Ru2Co2Ag (I4mm)

Ru2Co2Ag was built from Ru2Co2Cu (I4mm; itself made from Co by substitution) by replacing Cu by Ag.

Method
We optimised the atoms and lattice with plane-wave PBEsol in our DFT code, keeping the symmetry. We then ran MGGAC (VASP) on the result. For comparison we relaxed it with the machine-learned potential PET-OMat-S and r2SCAN (our DFT code).

Computing times, on virtual CPUs of a shared AMD EPYC server
Method | k-points | One run
PBEsol (our DFT code) | 14×14×14 | 1.8 min on 2 CPUs
MGGAC (VASP) | 14×14×14 | not given
r2SCAN (our DFT code) | 14×14×14 | 3.2 min on 1 CPU
PET-OMat-S | n/a | under 1 s on 1 CPU
PBEsol+DMFT (w2dynamics) | 16×16×16 | not given
One run is the wall time to compute the 5-atom cell from scratch, at fixed geometry with those k-points, plus any analysis of its bands, orbitals and charges, which differs between methods. DMFT's k-points and times are for primitive cells, which can have fewer atoms, and one run covers its bands and all the iterations of its loop.

MGGAC is a meta-GGA whose exchange comes from a model hole and depends on the kinetic energy density alone. The density of states is a broadened average over interpolated bands, and can be 20% or more from the value at the Fermi level itself. Bulk Ru2Co2Ag was computed with parallel spins. At its relaxed geometry under PBEsol, one antiparallel start ends within 15 meV per magnetic atom, so the true order is left open. A review of the runs doubts the bulk modulus and shear modulus from r2SCAN (our DFT code), as the run may have ended in a false, metastable or unconverged electronic or spin state.

Structure
The crystal is tetragonal, I4mm (No. 107), with a = 2.611 Å, c = 18.692 Å. Its sites are Co 2a (0, 0, 0.0017), 2a (0, 0, 0.1878); Ag 2a (0, 0, 0.7956); Ru 2a (0, 0, 0.6019), 2a (0, 0, 0.4130).

Properties
Formation energy (eV/atom): PBEsol gives 0.307, PET-OMat-S gives 0.311
Spin moment per atom (μB): PBEsol gives 0.22, MGGAC gives 0.81, r2SCAN gives 0.90
Volume per atom (Å³): PBEsol gives 12.74, PET-OMat-S gives 13.32
Bulk modulus (GPa): PBEsol gives 228, PET-OMat-S gives 171
Density of states at E_F (states/eV per atom): PBEsol gives 1.28, MGGAC gives 0.96, r2SCAN gives 1.07
Shear modulus (GPa): PBEsol gives 108, PET-OMat-S gives 84
Debye temperature from elasticity (K): PBEsol gives 443, PET-OMat-S gives 394

It has no band gap in PBEsol, and the states at the Fermi level are mainly Co d and Ru d. With 19×19×19 k-points in place of 14×14×14, PBEsol gives a spin moment per atom of 0.25 μB. The hybrid HSE06 in our DFT code has no result, as it relaxes the crystal to another structure. Dynamical mean-field theory (PBEsol+DMFT in w2dynamics; U = 7.3 eV and J = 0.88 eV on Co d; U = 4.7 eV and J = 0.62 eV on Ru d) describes the paramagnet at 600 K. Such results depend on U and J. The paramagnet is a Fermi liquid. It has a mass enhancement of 1.6 and no large unscreened d moment.

Stability
At 0 K, PBEsol finds no imaginary vibration at the zone centre. In PBEsol it is unstable against its elements.